Relaxed structures: BiSb3Te6

In a sheet of BiSb3Te6, one Te atom in 18 (site 3 of 6) was replaced by P, As or I. All runs used one cell of 30 atoms, in which the atoms and the in-plane lattice relaxed.

A sheet of BiSb3Te6, relaxed in PBEsol:
30
Lattice="6.4043 11.8637 0 -12.8086 0 0 0 0 16.4199" pbc="T T F"
Te -4.27 8.461 6.203
Te 0 8.461 6.203
Te 4.27 8.461 6.203
Bi -6.404 10.42 6.581
Bi -2.135 10.42 6.581
Bi 2.135 10.42 6.581
Te -10.674 1.234 6.729
Te -6.404 1.234 6.729
Te -2.135 1.234 6.729
Te -6.404 5.752 7.024
Te -2.135 5.752 7.024
Te 2.135 5.752 7.024
Sb -8.539 3.627 7.054
Sb -4.27 3.627 7.054
Sb 0 3.627 7.054
Sb -10.674 0.889 9.478
Sb -6.404 0.889 9.478
Sb -2.135 0.889 9.478
Te -6.404 10.607 9.524
Te -2.135 10.607 9.524
Te 2.135 10.607 9.524
Te -8.539 3.267 9.788
Te -4.27 3.267 9.788
Te 0 3.267 9.788
Sb -6.404 5.976 9.864
Sb -2.135 5.976 9.864
Sb 2.135 5.976 9.864
Te -8.539 7.875 10.081
Te -4.27 7.875 10.081
Te 0 7.875 10.081

A sheet of BiSb3Te6, relaxed in r2SCAN:
30
Lattice="6.4199 12.5704 0 -12.8398 0 0 0 0 16.4199" pbc="T T F"
Te -4.28 9.233 5.957
Te 0 9.233 5.957
Te 4.28 9.233 5.957
Bi -6.42 11.168 6.351
Bi -2.14 11.168 6.351
Bi 2.14 11.168 6.351
Te -10.7 1.448 6.695
Te -6.42 1.448 6.695
Te -2.14 1.448 6.695
Sb -8.56 3.839 7.137
Sb -4.28 3.839 7.137
Sb 0 3.839 7.137
Te -6.42 5.981 7.277
Te -2.14 5.981 7.277
Te 2.14 5.981 7.277
Te -6.42 11.34 9.294
Te -2.14 11.34 9.294
Te 2.14 11.34 9.294
Sb -10.7 0.916 9.413
Sb -6.42 0.916 9.413
Sb -2.14 0.916 9.413
Te -8.56 3.3 9.836
Te -4.28 3.3 9.836
Te 0 3.3 9.836
Sb -6.42 6.23 10.103
Sb -2.14 6.23 10.103
Sb 2.14 6.23 10.103
Te -8.56 8.117 10.263
Te -4.28 8.117 10.263
Te 0 8.117 10.263

P substituting for Te (site 3 of 6) in a sheet of BiSb3Te6, 1 in 18, relaxed in PBEsol:
30
Lattice="6.3284 11.8406 0 -12.6567 0 0 0 0 16.4199" pbc="T T F"
Te 0 8.394 6.201
Te -4.229 8.389 6.261
Te 4.229 8.389 6.261
Te -10.512 1.207 6.627
Te -2.144 1.207 6.627
Bi -6.328 10.385 6.647
Bi -2.111 10.367 6.652
Bi 2.111 10.367 6.652
Te -6.328 1.193 6.792
Sb 0 3.555 7.007
Te -2.081 5.722 7.039
Te 2.081 5.722 7.039
Te -6.328 5.766 7.016
Sb -8.435 3.608 7.063
Sb -4.222 3.608 7.063
Sb -10.761 1.226 9.396
Sb -1.896 1.226 9.396
Sb -6.328 0.711 9.528
P 0 3.125 9.483
Te -2.17 10.566 9.567
Te 2.17 10.566 9.567
Te -6.328 10.671 9.559
Te -8.438 3.314 9.8
Te -4.218 3.314 9.8
Sb -6.328 5.937 9.859
Sb -2.051 5.943 9.876
Sb 2.051 5.943 9.876
Te 0 7.945 10.038
Te -4.171 7.81 10.14
Te 4.171 7.81 10.14

P substituting for Te (site 3 of 6) in a sheet of BiSb3Te6, 1 in 18, relaxed in r2SCAN:
30
Lattice="6.3915 12.3499 0 -12.783 0 0 0 0 16.4199" pbc="T T F"
Te 0 8.958 5.911
Te -4.277 8.954 6.068
Te 4.277 8.954 6.068
Bi -6.391 10.925 6.443
Bi -2.125 10.879 6.458
Bi 2.125 10.879 6.458
Te -10.601 1.392 6.61
Te -2.182 1.392 6.61
Te -6.391 1.347 6.82
Sb 0 3.719 7.01
Sb -8.509 3.767 7.153
Sb -4.274 3.767 7.153
Te -6.392 5.949 7.245
Te -2.095 5.883 7.239
Te 2.095 5.883 7.239
Sb -10.888 1.273 9.37
Sb -1.895 1.273 9.37
Te -2.161 11.003 9.386
Te 2.161 11.003 9.386
Te -6.392 11.217 9.361
Sb -6.392 0.575 9.498
P 0 3.127 9.467
Te -8.556 3.387 9.873
Te -4.227 3.387 9.873
Sb -6.391 6.099 10.061
Sb -2.092 6.17 10.056
Sb 2.092 6.17 10.056
Te 0 8.155 10.12
Te -8.552 7.992 10.307
Te -4.231 7.992 10.307

As substituting for Te (site 3 of 6) in a sheet of BiSb3Te6, 1 in 18, relaxed in PBEsol:
30
Lattice="6.3374 11.8433 0 -12.6747 0 0 0 0 16.4199" pbc="T T F"
Te 0 8.406 6.186
Te -4.236 8.398 6.251
Te 4.236 8.398 6.251
Te -10.537 1.212 6.649
Te -2.138 1.212 6.649
Bi -6.337 10.39 6.65
Bi -2.117 10.374 6.647
Bi 2.117 10.374 6.647
Te -6.337 1.192 6.78
Sb 0 3.577 7.018
Te -2.092 5.731 7.017
Te 2.092 5.731 7.017
Te -6.337 5.763 7.01
Sb -8.449 3.607 7.059
Sb -4.226 3.607 7.059
Sb -10.731 1.172 9.419
Sb -1.943 1.172 9.419
Sb -6.337 0.725 9.518
As 0 3.189 9.606
Te -2.156 10.555 9.566
Te 2.156 10.555 9.566
Te -6.337 10.662 9.567
Te -8.446 3.307 9.796
Te -4.229 3.307 9.796
Sb -2.061 5.943 9.852
Sb 2.061 5.943 9.852
Sb -6.337 5.951 9.85
Te 0 7.933 10.029
Te -4.183 7.821 10.126
Te 4.183 7.821 10.126

As substituting for Te (site 3 of 6) in a sheet of BiSb3Te6, 1 in 18, relaxed in r2SCAN:
30
Lattice="6.3974 12.3669 0 -12.7947 0 0 0 0 16.4199" pbc="T T F"
Te 0 8.988 5.887
Te -4.284 8.978 6.06
Te 4.284 8.978 6.06
Bi -2.13 10.901 6.449
Bi 2.13 10.901 6.449
Bi -6.397 10.945 6.455
Te -10.622 1.397 6.636
Te -2.173 1.397 6.636
Te -6.397 1.345 6.811
Sb 0 3.749 7.008
Sb -8.519 3.763 7.151
Sb -4.276 3.763 7.151
Te -6.397 5.945 7.238
Te -2.108 5.896 7.22
Te 2.108 5.896 7.22
Sb -10.854 1.227 9.396
Sb -1.941 1.227 9.396
Te -2.15 11.003 9.381
Te 2.15 11.003 9.381
Te -6.397 11.227 9.377
Sb -6.397 0.578 9.489
As 0 3.188 9.578
Te -8.556 3.381 9.871
Te -4.239 3.381 9.871
Sb -2.1 6.182 10.035
Sb 2.1 6.182 10.035
Sb -6.397 6.118 10.051
Te 0 8.159 10.105
Te -8.554 8.01 10.289
Te -4.241 8.01 10.289

I substituting for Te (site 3 of 6) in a sheet of BiSb3Te6, 1 in 18, relaxed in PBEsol:
30
Lattice="6.3603 11.8667 0 -12.7205 0 0 0 0 16.4199" pbc="T T F"
Te -4.224 8.442 6.218
Te 4.224 8.442 6.218
Te 0 8.511 6.23
Bi -2.142 10.459 6.534
Bi 2.142 10.459 6.534
Bi -6.36 10.406 6.56
Te -6.36 1.259 6.699
Sb 0 3.61 6.723
Te -10.672 1.29 6.803
Te -2.049 1.29 6.803
Sb -8.526 3.632 7.001
Sb -4.194 3.632 7.001
Te -2.05 5.719 7.044
Te 2.05 5.719 7.044
Te -6.36 5.753 7.012
Sb -6.36 0.962 9.448
Te -6.36 10.573 9.51
Te -2.113 10.624 9.488
Te 2.113 10.624 9.488
Sb -10.578 0.826 9.564
Sb -2.142 0.826 9.564
Te -8.508 3.275 9.746
Te -4.212 3.275 9.746
Sb -6.36 5.949 9.843
Sb -2.112 5.974 9.898
Sb 2.112 5.974 9.898
I 0 3.24 10.085
Te -8.49 7.864 10.074
Te -4.231 7.864 10.074
Te 0 7.895 10.125

I substituting for Te (site 3 of 6) in a sheet of BiSb3Te6, 1 in 18, relaxed in r2SCAN:
30
Lattice="6.3824 12.5799 0 -12.7648 0 0 0 0 16.4199" pbc="T T F"
Te -4.245 9.235 5.948
Te 4.245 9.235 5.948
Te 0 9.276 6.03
Bi -6.382 11.167 6.332
Bi -2.145 11.213 6.326
Bi 2.145 11.213 6.326
Te -6.382 1.458 6.667
Te -10.704 1.5 6.759
Te -2.061 1.5 6.759
Sb 0 3.847 6.839
Sb -8.558 3.852 7.083
Sb -4.207 3.852 7.083
Te -2.069 5.945 7.268
Te 2.069 5.945 7.268
Te -6.382 5.983 7.251
Te -6.382 11.305 9.286
Te -2.134 11.37 9.276
Te 2.134 11.37 9.276
Sb -6.382 1.039 9.395
Sb -10.613 0.834 9.475
Sb -2.151 0.834 9.475
Te -8.531 3.306 9.794
Te -4.234 3.306 9.794
Sb -6.382 6.212 10.069
Sb -2.122 6.219 10.117
Sb 2.122 6.219 10.117
I 0 3.28 10.246
Te -8.522 8.109 10.234
Te -4.243 8.109 10.234
Te 0 8.117 10.3
